Crystal record: Ni6ZnIn (P-6m2)

This crystal was derived from Ni6ZnSn (P-6m2) by replacing Sn by Pb, then replacing Pb by In.

We optimised the atoms and lattice with plane-wave r2SCAN in VASP, keeping the symmetry. We then ran v2-sregTM (VASP) on the result. For comparison we relaxed it with PBEsol (VASP) and the machine-learned potential PET-OMat-S.

Computing times, on virtual CPUs of a shared Intel Xeon server
Method | k-points | One run
r2SCAN (VASP) | 9×9×10 | not given
r2SCAN (GPAW) | 9×9×10 | 15 min on 8 CPUs
PBEsol (VASP) | 9×9×10 | not given
v2-sregTM (VASP) | 9×9×10 | not given
RPA@PBEsol (VASP) | n/a | not given
PET-OMat-S | n/a | under 1 s on 1 CPU
PBEsol+DMFT (w2dynamics) | 12×12×12 | not given
One run is the wall time to compute the 8-atom cell from scratch, at fixed geometry with those k-points, plus any analysis of its bands, orbitals and charges, which differs between methods. The RPA's time for a cell covers about twenty starts of its program, on the primitive cell and several k-meshes, which count as one run. DMFT's k-points and times are for primitive cells, which can have fewer atoms, and one run covers its bands and all the iterations of its loop.

r2SCAN tends to overstate a metal's moments. v2-sregTM is a simplified and regularised form of Tao and Mo's meta-GGA. The density of states is a broadened average over interpolated bands, and can be 20% or more from the value at the Fermi level itself. The spins were started parallel, and another order may lie lower.

The crystal is hexagonal (P-6m2). Its primitive cell in fractional coordinates:
a, b, c = 5.167, 5.167, 4.131 Å; α, β, γ = 90°, 90°, 120°
Ni 0.5103 0.4897 0
Ni 0.9794 0.4897 0
Ni 0.5103 0.0206 0
Ni 0.8305 0.1695 0.5
Ni 0.3389 0.1695 0.5
Ni 0.8305 0.6611 0.5
Zn 0 0 0
In 0.3333 0.6667 0.5

Property | r2SCAN | PBEsol | PET-OMat-S | v2-sregTM
Formation energy (eV/atom) | −0.057 | −0.081 | −0.067 | n/a
Spin moment per atom (μB) | 0.30 | 0.21 | n/a | 0.26
Volume per atom (Å³) | 11.94 | 11.76 | 12.23 | n/a
Bulk modulus (GPa) | n/a | n/a | 163 | n/a
Density of states at E_F (states/eV per atom) | 0.83 | 1.15 | n/a | 0.92

It has no band gap in r2SCAN, and the states at the Fermi level are mainly Ni d. Dynamical mean-field theory (PBEsol+DMFT in w2dynamics; U = 8.5 eV and J = 0.93 eV on Ni d) describes the paramagnet at 600 K. Such results depend on U and J. The paramagnet is a Fermi liquid. It has a mass enhancement of 2.0 and no large unscreened d moment.

At 0 K, PET-OMat-S finds no imaginary vibration in a supercell of 64 atoms. The RPA's numerical error is about 5 meV per atom in a crystal with a clear gap and 15 in one without (40 in a magnetic metal), or at times three times that, so it doesn't resolve smaller differences. Its formation energies count from magnetic elements whose own energies can be 0.1 to 0.2 eV per atom off. In RPA@PBEsol (VASP), at the r2SCAN geometry and so with some strain energy, this crystal's formation energy from the elements is −0.072 eV/atom.